Computed properties of Zr2HfWN4 (C2/m)

This crystal was built from Zr2TiWN4 (C2/m; itself made from ZrTiN2 by substitution) by replacing Ti by Hf.

Method
Structure relaxed by r2SCAN in the program VASP. Relaxed separately: PBEsol (GPAW) and the machine-learned potential SevenNet-l3i5.

Computing times, on virtual CPUs of a shared Intel Xeon server
Method | k-points | One run
r2SCAN (VASP) | 11×11×6 | not given
r2SCAN (GPAW) | 11×11×6 | 17 min on 8 CPUs
PBEsol (GPAW) | 11×11×6 | 5.4 min on 8 CPUs
OFR2 (VASP) | 11×11×6 | not given
HSE06 (VASP) | 6×6×4 | not given
SevenNet-l3i5 | n/a | under 1 s on 1 CPU
One run is the wall time to compute the 8-atom cell from scratch, at fixed geometry with those k-points, plus any analysis of its bands, orbitals and charges, which differs between methods.

A machine-learned potential finds that this structure, once disturbed, distorts and gains at least 5 meV per atom. The density of states is a broadened average over interpolated bands, and can be 20% or more from the value at the Fermi level itself.

Structure
data_Zr2HfWN4
_symmetry_space_group_name_H-M 'C2/m'
_symmetry_Int_Tables_number 12
_cell_length_a 10.428
_cell_length_b 3.164
_cell_length_c 5.672
_cell_angle_alpha 90
_cell_angle_beta 101.71
_cell_angle_gamma 90
loop_
_atom_site_label
_atom_site_fract_x
_atom_site_fract_y
_atom_site_fract_z
N1 0.1244 0 0.3592
N2 0.3777 0 0.1105
Hf1 0 0 0
Zr1 0.2328 0 0.735
W1 0 0.5 0.5

Properties
Property | Method and value
Formation energy (eV/atom) | r2SCAN gives −1.520, PBEsol gives −1.498, SevenNet-l3i5 gives −1.250
Volume per atom (Å³) | r2SCAN gives 11.45, PBEsol gives 11.17, SevenNet-l3i5 gives 11.69
Bulk modulus (GPa) | SevenNet-l3i5 gives 256
Density of states at E_F (states/eV per atom) | r2SCAN gives 0.19, PBEsol gives 0.26

It has no band gap in r2SCAN, and the states at the Fermi level are mainly Zr d and W d.

Stability
At 0 K, SevenNet-l3i5 finds it unstable, with imaginary vibration at the zone centre (down to 86i cm⁻¹).